Ti3Co2Ni2Si5 (Pmm2)

The starting structure is that of CoSi2 (Fm-3m), with 1/2 of the Co replaced by Ni and 3/8 of the Si replaced by Ti in one ordered arrangement.

How was it computed?
We optimised the atoms and lattice with plane-wave PBE, keeping the symmetry. For comparison we relaxed it with the machine-learned potential MACE-MPA-0.

Computing times, on virtual CPUs of a shared Intel Xeon (Granite Rapids) server
Method | k-points | One run
PBE | 9×9×3 | 3.4 min on 1 CPU
r2SCAN | 9×9×3 | 4.5 min on 2 CPUs
MACE-MPA-0 | n/a | under 1 s on 1 CPU
One run is the wall time to compute the 12-atom cell from scratch, at fixed geometry with those k-points, plus any analysis of its bands, orbitals and charges, which differs between methods.

The density of states is a broadened average over interpolated bands, and can be 20% or more from the value at the Fermi level itself. The properties listed below are for a state with no moment on Co or Ni.

Where are the atoms?
{"space_group": "Pmm2 (No. 25)", "abc_angstrom": [3.832, 3.898, 11.381], "angles": [90, 90, 90], "sites": [["Si", "1c", 0.5, 0, 0.3758], ["Si", "1c", 0.5, 0, 0.6254], ["Si", "1b", 0, 0.5, 0.1287], ["Si", "1b", 0, 0.5, 0.377], ["Si", "1c", 0.5, 0, 0.8697], ["Ti", "1b", 0, 0.5, 0.6161], ["Ti", "1b", 0, 0.5, 0.8825], ["Ti", "1c", 0.5, 0, 0.1241], ["Co", "1d", 0.5, 0.5, 0.7491], ["Co", "1a", 0, 0, 0.4933], ["Ni", "1a", 0, 0, 0.003], ["Ni", "1d", 0.5, 0.5, 0.2554]]}

What is known of its stability?
At 0 K, MACE-MPA-0 finds no imaginary vibration in a supercell of 48 atoms.

What does the calculation predict?
Formation energy (eV/atom): PBE gives −0.561, MACE-MPA-0 gives −0.519
Volume per atom (Å³): PBE gives 14.17, MACE-MPA-0 gives 14.14
Bulk modulus (GPa): MACE-MPA-0 gives 148
Density of states within 0.4 eV of E_F (states/eV per atom): PBE gives 0.40

It has no band gap in PBE.